Relaxed structures: B2CSe

Sheets with different numbers of (0001) layers were taken from layered B2CSe, stacked as in the bulk. Indices refer to the conventional cell of the ordered crystal (R3m). Each sheet stands free in vacuum, and its atoms and in-plane lattice relaxed.

A sheet of B2CSe (R3m), 3 layers, relaxed in rev-vdW-DF2 (VASP):
12
Lattice="2.9655 0 0 -1.4828 2.5682 0 0 0 29.0438" pbc="T T F"
B 0 0 7.179
C 1.483 0.856 7.323
B 1.483 0.856 8.952
Se 0 1.712 9.998
B 0 1.712 13.102
C 0 0 13.26
B 0 0 14.886
Se 1.483 0.856 15.931
B 1.483 0.856 19.036
C 0 1.712 19.194
B 0 1.712 20.819
Se 0 0 21.864
